Relaxed structures: WMoS4

Biaxial strain was applied to a sheet of WMoS4 in its plane. Positive strain is tensile. Only the atoms relaxed in the strained cells.

A sheet of WMoS4, -2% biaxial strain in its plane, relaxed in PBE (VASP):
6
Lattice="5.4083 0 0 0 3.1222 0 0 0 16.1219" pbc="T T F"
S 3.605 0 6.472
S 0.902 1.561 6.472
W 5.404 0 8.061
Mo 2.708 1.561 8.061
S 3.605 0 9.65
S 0.902 1.561 9.65

A sheet of WMoS4, -2% biaxial strain in its plane, relaxed in LDA (SIESTA):
6
Lattice="5.3122 0 0 0 3.0674 0 0 0 16.1219" pbc="T T F"
S 3.541 0 6.471
S 0.886 1.534 6.472
W 5.308 0 8.061
Mo 2.66 1.534 8.061
S 3.541 0 9.651
S 0.886 1.534 9.65

A sheet of WMoS4, -1% biaxial strain in its plane, relaxed in PBE (VASP):
6
Lattice="5.4635 0 0 0 3.154 0 0 0 16.1219" pbc="T T F"
S 3.643 0 6.484
S 0.911 1.577 6.483
W 5.458 0 8.061
Mo 2.736 1.577 8.061
S 3.643 0 9.638
S 0.911 1.577 9.639

A sheet of WMoS4, -1% biaxial strain in its plane, relaxed in LDA (SIESTA):
6
Lattice="5.3665 0 0 0 3.0987 0 0 0 16.1219" pbc="T T F"
S 3.578 0 6.483
S 0.894 1.549 6.484
W 5.362 0 8.061
Mo 2.688 1.549 8.061
S 3.578 0 9.639
S 0.894 1.549 9.638

A sheet of WMoS4, +1% biaxial strain in its plane, relaxed in PBE (VASP):
6
Lattice="5.5738 0 0 0 3.2178 0 0 0 16.1219" pbc="T T F"
S 3.718 0 6.505
S 0.927 1.609 6.505
W 5.568 0 8.061
Mo 2.793 1.609 8.061
S 3.718 0 9.617
S 0.927 1.609 9.616

A sheet of WMoS4, +1% biaxial strain in its plane, relaxed in LDA (SIESTA):
6
Lattice="5.4749 0 0 0 3.1613 0 0 0 16.1219" pbc="T T F"
S 3.652 0 6.505
S 0.91 1.581 6.507
W 5.469 0 8.061
Mo 2.743 1.581 8.061
S 3.652 0 9.617
S 0.91 1.581 9.615

A sheet of WMoS4, +2% biaxial strain in its plane, relaxed in PBE (VASP):
6
Lattice="5.629 0 0 0 3.2496 0 0 0 16.1219" pbc="T T F"
S 3.756 0 6.515
S 0.935 1.625 6.516
W 5.622 0 8.061
Mo 2.821 1.625 8.061
S 3.756 0 9.607
S 0.935 1.625 9.606

A sheet of WMoS4, +2% biaxial strain in its plane, relaxed in r2SCAN (GPAW):
6
Lattice="5.6251 0 0 0 3.2469 0 0 0 16.1219" pbc="T T F"
S 3.757 0 6.524
S 0.931 1.623 6.527
W 5.617 0 8.061
Mo 2.82 1.623 8.061
S 3.757 0 9.598
S 0.931 1.623 9.594

A sheet of WMoS4, +2% biaxial strain in its plane, relaxed in LDA (SIESTA):
6
Lattice="5.5291 0 0 0 3.1926 0 0 0 16.1219" pbc="T T F"
S 3.689 0 6.516
S 0.918 1.596 6.518
W 5.523 0 8.061
Mo 2.77 1.596 8.061
S 3.689 0 9.606
S 0.918 1.596 9.604
